Relaxed structures: Ta3SbO10

Hydrostatic pressure was applied to Ta3SbO10. The atoms and the lattice relaxed at each pressure.

Ta3SbO10 (P4mm), at 3 GPa, relaxed in PBEsol (VASP):
{"group": "P4mm", "cell": {"a": 5.262, "c": 9.267}, "sites": [["O", "1a", 0, 0, 0.0035], ["O", "1b", 0.5, 0.5, 0.4976], ["O", "4d", 0.2493, 0.2493, 0.2504], ["O", "4d", 0.2501, 0.2501, 0.7506], ["Sb", "1b", 0.5, 0.5, 0.2924], ["Ta", "1a", 0, 0, 0.2043], ["Ta", "1a", 0, 0, 0.8009], ["Ta", "1b", 0.5, 0.5, 0.6973]]}

Ta3SbO10 (P4mm), at 3 GPa, relaxed in PBE (SIESTA):
{"group": "P4mm", "cell": {"a": 5.306, "c": 9.265}, "sites": [["O", "1a", 0, 0, 0.0023], ["O", "1b", 0.5, 0.5, 0.5005], ["O", "4d", 0.2478, 0.2478, 0.2487], ["O", "4d", 0.2501, 0.2501, 0.7518], ["Sb", "1b", 0.5, 0.5, 0.292], ["Ta", "1a", 0, 0, 0.2035], ["Ta", "1a", 0, 0, 0.7995], ["Ta", "1b", 0.5, 0.5, 0.7005]]}

Ta3SbO10 (P4mm), at 6 GPa, relaxed in PBEsol (VASP):
{"group": "P4mm", "cell": {"a": 5.253, "c": 9.103}, "sites": [["O", "1a", 0, 0, 0.0039], ["O", "1b", 0.5, 0.5, 0.497], ["O", "4d", 0.2494, 0.2494, 0.2504], ["O", "4d", 0.2501, 0.2501, 0.7508], ["Sb", "1b", 0.5, 0.5, 0.2897], ["Ta", "1a", 0, 0, 0.2066], ["Ta", "1a", 0, 0, 0.7993], ["Ta", "1b", 0.5, 0.5, 0.6986]]}

Ta3SbO10 (P4mm), at 6 GPa, relaxed in PBE (SIESTA):
{"group": "P4mm", "cell": {"a": 5.298, "c": 9.076}, "sites": [["O", "1a", 0, 0, 0.0028], ["O", "1b", 0.5, 0.5, 0.4996], ["O", "4d", 0.248, 0.248, 0.249], ["O", "4d", 0.2502, 0.2502, 0.7519], ["Sb", "1b", 0.5, 0.5, 0.2885], ["Ta", "1a", 0, 0, 0.2064], ["Ta", "1a", 0, 0, 0.7974], ["Ta", "1b", 0.5, 0.5, 0.7019]]}

Ta3SbO10 (P4mm), at 9 GPa, relaxed in PBEsol (VASP):
{"group": "P4mm", "cell": {"a": 5.249, "c": 8.923}, "sites": [["O", "1a", 0, 0, 0.0044], ["O", "1b", 0.5, 0.5, 0.4964], ["O", "4d", 0.2496, 0.2496, 0.2503], ["O", "4d", 0.2502, 0.2502, 0.7511], ["Sb", "1b", 0.5, 0.5, 0.2863], ["Ta", "1a", 0, 0, 0.2095], ["Ta", "1a", 0, 0, 0.7972], ["Ta", "1b", 0.5, 0.5, 0.7004]]}

Ta3SbO10 (P4mm), at 9 GPa, relaxed in PBE (SIESTA):
{"group": "P4mm", "cell": {"a": 5.296, "c": 8.865}, "sites": [["O", "1a", 0, 0, 0.0033], ["O", "1b", 0.5, 0.5, 0.4986], ["O", "4d", 0.2482, 0.2482, 0.2492], ["O", "4d", 0.2503, 0.2503, 0.7522], ["Sb", "1b", 0.5, 0.5, 0.2841], ["Ta", "1a", 0, 0, 0.2099], ["Ta", "1a", 0, 0, 0.7946], ["Ta", "1b", 0.5, 0.5, 0.7039]]}
